Relaxed structures: CaZrV2O8

Films of CaZrV2O8 with (100) faces were cut to different thicknesses. Each has the bulk's composition, and bare surfaces. The in-plane lattice was held at the bulk's, and all atoms relaxed.

CaZrV2O8 (I-4m2), relaxed in HSE06:
{"group": "I-4m2", "cell": {"a": 7.008, "c": 6.117}, "sites": [["Ca", "2a", 0, 0, 0], ["O", "8i", 0, 0.1956, 0.6639], ["O", "8i", 0, 0.3233, 0.0614], ["V", "2b", 0, 0, 0.5], ["V", "2c", 0, 0.5, 0.25], ["Zr", "2d", 0, 0.5, 0.75]]}

CaZrV2O8 (I-4m2), relaxed in r2SCAN+D3(BJ)-ATM:
{"group": "I-4m2", "cell": {"a": 6.994, "c": 6.135}, "sites": [["Ca", "2a", 0, 0, 0], ["O", "8i", 0, 0.1966, 0.6651], ["O", "8i", 0, 0.3215, 0.0613], ["V", "2b", 0, 0, 0.5], ["V", "2c", 0, 0.5, 0.25], ["Zr", "2d", 0, 0.5, 0.75]]}

The (100) surface of CaZrV2O8 (I-4m2), 3.5 Å film, relaxed in HSE06:
12
Lattice="7.0077 0 0 0 6.1174 0 0 0 15.7587" pbc="T T F"
O 3.504 1.049 6.605
O 0 0.303 6.652
V 3.504 0.029 7.879
V 0 1.529 7.879
O 1.22 2.687 7.879
O 5.788 2.687 7.879
Ca 3.504 2.995 7.879
Zr 0 4.809 7.879
O 2.093 5.045 7.879
O 4.915 5.045 7.879
O 0 0.303 9.107
O 3.504 1.049 9.154

The (100) surface of CaZrV2O8 (I-4m2), 3.5 Å film, relaxed in PBEsol:
12
Lattice="6.9955 0 0 0 6.1074 0 0 0 15.7587" pbc="T T F"
O 0 0.277 6.645
O 3.498 1.08 6.597
V 3.498 0.041 7.879
V 0 1.505 7.879
O 1.222 2.696 7.879
O 5.774 2.696 7.879
Ca 3.498 2.997 7.879
Zr 0 4.757 7.879
O 2.086 5.04 7.879
O 4.91 5.04 7.879
O 0 0.277 9.114
O 3.498 1.08 9.162

The (100) surface of CaZrV2O8 (I-4m2), 3.5 Å film, relaxed in r2SCAN:
12
Lattice="7.0106 0 0 0 6.1435 0 0 0 15.7587" pbc="T T F"
O 0 0.292 6.644
O 3.505 1.071 6.596
V 3.505 0.038 7.879
V 0 1.523 7.879
O 1.226 2.7 7.879
O 5.785 2.7 7.879
Ca 3.505 3.014 7.879
Zr 0 4.809 7.879
O 2.094 5.067 7.879
O 4.916 5.067 7.879
O 0 0.292 9.115
O 3.505 1.071 9.162

The (100) surface of CaZrV2O8 (I-4m2), 3.5 Å film, relaxed in r2SCAN+D3(BJ)-ATM:
12
Lattice="6.9936 0 0 0 6.1348 0 0 0 15.7587" pbc="T T F"
O 0 0.288 6.643
O 3.497 1.074 6.596
V 3.497 0.043 7.879
V 0 1.515 7.879
O 1.223 2.697 7.879
O 5.77 2.697 7.879
Ca 3.497 3.017 7.879
Zr 0 4.792 7.879
O 2.089 5.061 7.879
O 4.904 5.061 7.879
O 0 0.288 9.115
O 3.497 1.074 9.163

The (100) surface of CaZrV2O8 (I-4m2), 7.0 Å film, relaxed in HSE06:
24
Lattice="7.0077 0 0 0 6.1174 0 0 0 19.2565" pbc="T T F"
O 0 0.166 6.507
O 3.504 1.004 6.766
O 1.223 2.72 7.506
O 5.785 2.72 7.506
V 0 1.506 7.555
Zr 0 4.604 7.888
O 2.123 5.075 7.943
O 4.884 5.075 7.943
Ca 3.504 3.046 8.008
V 3.504 6.103 8.004
O 0 0.561 8.959
O 3.504 1.066 9.398
O 0 4.125 9.859
O 3.504 3.619 10.297
Ca 0 6.104 11.249
O 1.381 2.016 11.313
O 5.627 2.016 11.313
V 0 3.044 11.252
Zr 3.504 1.546 11.369
V 3.504 4.565 11.701
O 2.281 5.779 11.751
O 4.727 5.779 11.751
O 0 4.062 12.491
O 3.504 3.225 12.749

The (100) surface of CaZrV2O8 (I-4m2), 7.0 Å film, relaxed in PBEsol:
24
Lattice="6.9955 0 0 0 6.1074 0 0 0 19.2565" pbc="T T F"
O 0 0.15 6.505
O 3.498 1.03 6.753
O 1.231 2.721 7.514
O 5.764 2.721 7.514
V 0 1.499 7.565
Zr 0 4.589 7.882
O 2.111 5.061 7.94
O 4.885 5.061 7.94
Ca 3.498 3.042 8.01
V 3.498 6.099 8.002
O 0 0.544 8.977
O 3.498 1.073 9.396
O 0 4.126 9.861
O 3.498 3.598 10.279
Ca 0 6.096 11.246
O 1.387 2.007 11.317
O 5.609 2.007 11.317
V 0 3.046 11.255
Zr 3.498 1.536 11.374
V 3.498 4.552 11.692
O 2.266 5.775 11.743
O 4.729 5.775 11.743
O 0 4.084 12.504
O 3.498 3.204 12.751

The (100) surface of CaZrV2O8 (I-4m2), 7.0 Å film, relaxed in r2SCAN:
24
Lattice="7.0106 0 0 0 6.1435 0 0 0 19.2565" pbc="T T F"
O 0 0.16 6.507
O 3.505 1.021 6.749
O 1.232 2.731 7.513
O 5.779 2.731 7.513
V 0 1.509 7.565
Zr 0 4.618 7.884
O 2.12 5.094 7.94
O 4.891 5.094 7.94
Ca 3.505 3.061 7.999
V 3.505 6.134 7.998
O 0 0.559 8.979
O 3.505 1.078 9.393
O 0 4.15 9.864
O 3.505 3.631 10.277
O 1.386 2.022 11.316
O 5.625 2.022 11.316
V 0 3.062 11.258
Ca 0 6.132 11.257
Zr 3.505 1.547 11.372
V 3.505 4.581 11.691
O 2.274 5.803 11.743
O 4.737 5.803 11.743
O 0 4.093 12.508
O 3.505 3.232 12.75

The (100) surface of CaZrV2O8 (I-4m2), 7.0 Å film, relaxed in r2SCAN+D3(BJ)-ATM:
24
Lattice="6.9936 0 0 0 6.1348 0 0 0 19.2565" pbc="T T F"
O 0 0.158 6.507
O 3.497 1.02 6.749
O 1.231 2.727 7.514
O 5.763 2.727 7.514
V 0 1.505 7.566
Zr 0 4.61 7.885
O 2.113 5.086 7.945
O 4.88 5.086 7.945
Ca 3.497 3.058 8.003
V 3.497 6.127 8.001
O 0 0.559 8.981
O 3.497 1.079 9.393
O 0 4.147 9.864
O 3.497 3.626 10.276
O 1.384 2.018 11.311
O 5.61 2.018 11.311
V 0 3.06 11.256
Ca 0 6.125 11.253
Zr 3.497 1.542 11.372
V 3.497 4.573 11.69
O 2.266 5.795 11.742
O 4.728 5.795 11.742
O 0 4.087 12.507
O 3.497 3.225 12.75

The (100) surface of CaZrV2O8 (I-4m2), 10.5 Å film, relaxed in HSE06:
36
Lattice="7.0077 0 0 0 6.1174 0 0 0 22.7542" pbc="T T F"
O 0 0.158 6.574
O 3.504 0.973 6.699
V 0 1.491 7.635
O 1.216 2.698 7.589
O 5.792 2.698 7.589
Ca 3.504 3.008 7.893
O 2.111 5.056 7.923
O 4.897 5.056 7.923
Zr 0 4.626 7.957
V 3.504 6.088 7.96
O 0 0.51 9.026
O 3.504 1.028 9.328
O 0 4.124 10.001
O 3.504 3.471 10.134
Ca 0 0.082 11.377
Zr 3.504 1.554 11.377
O 1.351 2.107 11.377
O 5.656 2.107 11.377
V 0 3.108 11.377
V 3.504 4.619 11.377
O 2.249 5.755 11.377
O 4.758 5.755 11.377
O 3.504 3.471 12.62
O 0 4.124 12.753
O 3.504 1.028 13.426
O 0 0.51 13.728
Zr 0 4.626 14.798
O 2.111 5.056 14.831
O 4.897 5.056 14.831
V 3.504 6.088 14.795
Ca 3.504 3.008 14.861
V 0 1.491 15.12
O 1.216 2.698 15.166
O 5.792 2.698 15.166
O 3.504 0.973 16.055
O 0 0.158 16.18

The (100) surface of CaZrV2O8 (I-4m2), 10.5 Å film, relaxed in PBEsol:
36
Lattice="6.9955 0 0 0 6.1074 0 0 0 22.7542" pbc="T T F"
O 0 0.14 6.574
O 3.498 1 6.689
V 0 1.478 7.647
O 1.224 2.7 7.601
O 5.772 2.7 7.601
Ca 3.498 3.005 7.9
O 2.1 5.042 7.919
O 4.896 5.042 7.919
Zr 0 4.597 7.954
V 3.498 6.083 7.957
O 0 0.495 9.048
O 3.498 1.034 9.333
O 0 4.129 9.996
O 3.498 3.46 10.123
Ca 0 0.085 11.377
Zr 3.498 1.558 11.377
O 1.363 2.096 11.377
O 5.632 2.096 11.377
V 0 3.105 11.377
V 3.498 4.617 11.377
O 2.233 5.758 11.377
O 4.762 5.758 11.377
O 3.498 3.46 12.631
O 0 4.129 12.758
O 3.498 1.034 13.421
O 0 0.495 13.706
Zr 0 4.597 14.8
O 2.1 5.042 14.835
O 4.896 5.042 14.835
V 3.498 6.083 14.797
Ca 3.498 3.005 14.854
V 0 1.478 15.108
O 1.224 2.7 15.153
O 5.772 2.7 15.153
O 3.498 1 16.065
O 0 0.14 16.18

The (100) surface of CaZrV2O8 (I-4m2), 10.5 Å film, relaxed in r2SCAN:
36
Lattice="7.0106 0 0 0 6.1435 0 0 0 22.7542" pbc="T T F"
O 0 0.151 6.57
O 3.505 0.989 6.684
V 0 1.491 7.64
O 1.225 2.71 7.593
O 5.786 2.71 7.593
Ca 3.505 3.024 7.887
O 2.108 5.074 7.922
O 4.902 5.074 7.922
Zr 0 4.633 7.952
V 3.505 6.118 7.955
O 0 0.51 9.042
O 3.505 1.041 9.326
O 0 4.148 9.997
O 3.505 3.486 10.124
Ca 0 0.082 11.377
Zr 3.505 1.564 11.377
O 1.36 2.11 11.377
O 5.65 2.11 11.377
V 0 3.12 11.377
V 3.505 4.641 11.377
O 2.241 5.783 11.377
O 4.769 5.783 11.377
O 3.505 3.486 12.631
O 0 4.148 12.757
O 3.505 1.041 13.428
O 0 0.51 13.712
Zr 0 4.633 14.803
O 2.108 5.074 14.833
O 4.902 5.074 14.833
V 3.505 6.118 14.799
Ca 3.505 3.024 14.867
V 0 1.491 15.114
O 1.225 2.71 15.161
O 5.786 2.71 15.161
O 3.505 0.989 16.07
O 0 0.151 16.184

The (100) surface of CaZrV2O8 (I-4m2), 10.5 Å film, relaxed in r2SCAN+D3(BJ)-ATM:
36
Lattice="6.9936 0 0 0 6.1348 0 0 0 22.7542" pbc="T T F"
O 0 0.149 6.575
O 3.497 0.989 6.687
V 0 1.487 7.647
O 1.223 2.706 7.6
O 5.77 2.706 7.6
Ca 3.497 3.022 7.892
O 2.102 5.067 7.929
O 4.891 5.067 7.929
Zr 0 4.622 7.957
V 3.497 6.111 7.959
O 0 0.509 9.05
O 3.497 1.043 9.329
O 0 4.143 9.999
O 3.497 3.482 10.124
Ca 0 0.082 11.377
Zr 3.497 1.563 11.377
O 1.359 2.106 11.377
O 5.635 2.106 11.377
V 0 3.115 11.377
V 3.497 4.635 11.377
O 2.234 5.776 11.377
O 4.76 5.776 11.377
O 3.497 3.482 12.63
O 0 4.143 12.755
O 3.497 1.043 13.425
O 0 0.509 13.705
Zr 0 4.622 14.798
O 2.102 5.067 14.825
O 4.891 5.067 14.825
V 3.497 6.111 14.795
Ca 3.497 3.022 14.862
V 0 1.487 15.107
O 1.223 2.706 15.154
O 5.77 2.706 15.154
O 3.497 0.989 16.067
O 0 0.149 16.179
